Relaxed structures: In2Ge2O7

In In2Ge2O7, one In atom in 8 was replaced by Ca or Y. All runs used one cell of 44 atoms, in which the atoms and the lattice relaxed.

Ca substituting for In in In2Ge2O7 (Fd-3m), 1 in 8, spin-polarized, relaxed in r2SCAN:
{"group": "P2/m", "cell": {"a": 6.9, "b": 6.913, "c": 9.763, "beta": 90.09}, "sites": [["Ca", "1d", 0.5, 0, 0], ["Ge", "1b", 0, 0.5, 0], ["Ge", "1c", 0, 0, 0.5], ["Ge", "1e", 0.5, 0.5, 0], ["Ge", "1g", 0.5, 0, 0.5], ["Ge", "4o", 0.25, 0.2507, 0.2508], ["In", "1a", 0, 0, 0], ["In", "1f", 0, 0.5, 0.5], ["In", "1h", 0.5, 0.5, 0.5], ["In", "4o", 0.2496, 0.2493, 0.7497], ["O", "2m", 0.2335, 0, 0.867], ["O", "2m", 0.2449, 0, 0.1766], ["O", "2m", 0.2502, 0, 0.575], ["O", "2n", 0.249, 0.5, 0.332], ["O", "2n", 0.2494, 0.5, 0.9207], ["O", "2n", 0.2505, 0.5, 0.6258], ["O", "4o", 0.045, 0.2048, 0.3753], ["O", "4o", 0.0495, 0.2993, 0.1247], ["O", "4o", 0.4529, 0.302, 0.1277], ["O", "4o", 0.4547, 0.2037, 0.3751]]}

Ca substituting for In in In2Ge2O7 (Fd-3m), 1 in 8, spin-polarized, relaxed in PBEsol:
{"group": "P2/m", "cell": {"a": 6.917, "b": 6.924, "c": 9.781, "beta": 90.03}, "sites": [["Ca", "1d", 0.5, 0, 0], ["Ge", "1b", 0, 0.5, 0], ["Ge", "1c", 0, 0, 0.5], ["Ge", "1e", 0.5, 0.5, 0], ["Ge", "1g", 0.5, 0, 0.5], ["Ge", "4o", 0.2503, 0.2506, 0.2505], ["In", "1a", 0, 0, 0], ["In", "1f", 0, 0.5, 0.5], ["In", "1h", 0.5, 0.5, 0.5], ["In", "4o", 0.2494, 0.2497, 0.7503], ["O", "2m", 0.2344, 0, 0.8676], ["O", "2m", 0.2457, 0, 0.1755], ["O", "2m", 0.2501, 0, 0.5762], ["O", "2n", 0.249, 0.5, 0.3329], ["O", "2n", 0.2494, 0.5, 0.9197], ["O", "2n", 0.2503, 0.5, 0.6258], ["O", "4o", 0.0443, 0.2057, 0.3753], ["O", "4o", 0.0484, 0.2981, 0.1247], ["O", "4o", 0.4538, 0.3006, 0.1274], ["O", "4o", 0.4558, 0.2047, 0.3751]]}

Y substituting for In in In2Ge2O7 (Fd-3m), 1 in 8, relaxed in r2SCAN:
{"group": "P2/m", "cell": {"a": 6.92, "b": 6.888, "c": 9.762, "beta": 90.38}, "sites": [["Ge", "1a", 0, 0, 0], ["Ge", "1d", 0.5, 0, 0], ["Ge", "1f", 0, 0.5, 0.5], ["Ge", "1h", 0.5, 0.5, 0.5], ["Ge", "4o", 0.251, 0.2509, 0.2496], ["In", "1b", 0, 0.5, 0], ["In", "1c", 0, 0, 0.5], ["In", "1e", 0.5, 0.5, 0], ["In", "4o", 0.2441, 0.2507, 0.7521], ["O", "2m", 0.2388, 0, 0.6315], ["O", "2m", 0.2493, 0, 0.9239], ["O", "2m", 0.2514, 0, 0.3261], ["O", "2n", 0.2487, 0.5, 0.8765], ["O", "2n", 0.2495, 0.5, 0.1705], ["O", "2n", 0.2499, 0.5, 0.5811], ["O", "4o", 0.0467, 0.2041, 0.1248], ["O", "4o", 0.0488, 0.2969, 0.3753], ["O", "4o", 0.4509, 0.2975, 0.376], ["O", "4o", 0.4558, 0.2043, 0.1257], ["Y", "1g", 0.5, 0, 0.5]]}

Y substituting for In in In2Ge2O7 (Fd-3m), 1 in 8, relaxed in PBEsol:
{"group": "P2/m", "cell": {"a": 6.938, "b": 6.898, "c": 9.782, "beta": 90.48}, "sites": [["Ge", "1a", 0, 0, 0], ["Ge", "1d", 0.5, 0, 0], ["Ge", "1f", 0, 0.5, 0.5], ["Ge", "1h", 0.5, 0.5, 0.5], ["Ge", "4o", 0.2512, 0.2508, 0.2497], ["In", "1b", 0, 0.5, 0], ["In", "1c", 0, 0, 0.5], ["In", "1e", 0.5, 0.5, 0], ["In", "4o", 0.2439, 0.2506, 0.752], ["O", "2m", 0.2398, 0, 0.631], ["O", "2m", 0.2491, 0, 0.9229], ["O", "2m", 0.2529, 0, 0.3271], ["O", "2n", 0.2485, 0.5, 0.8766], ["O", "2n", 0.2496, 0.5, 0.1698], ["O", "2n", 0.25, 0.5, 0.5825], ["O", "4o", 0.0461, 0.205, 0.1248], ["O", "4o", 0.0479, 0.2956, 0.3754], ["O", "4o", 0.4512, 0.2959, 0.3768], ["O", "4o", 0.4572, 0.2054, 0.1259], ["Y", "1g", 0.5, 0, 0.5]]}
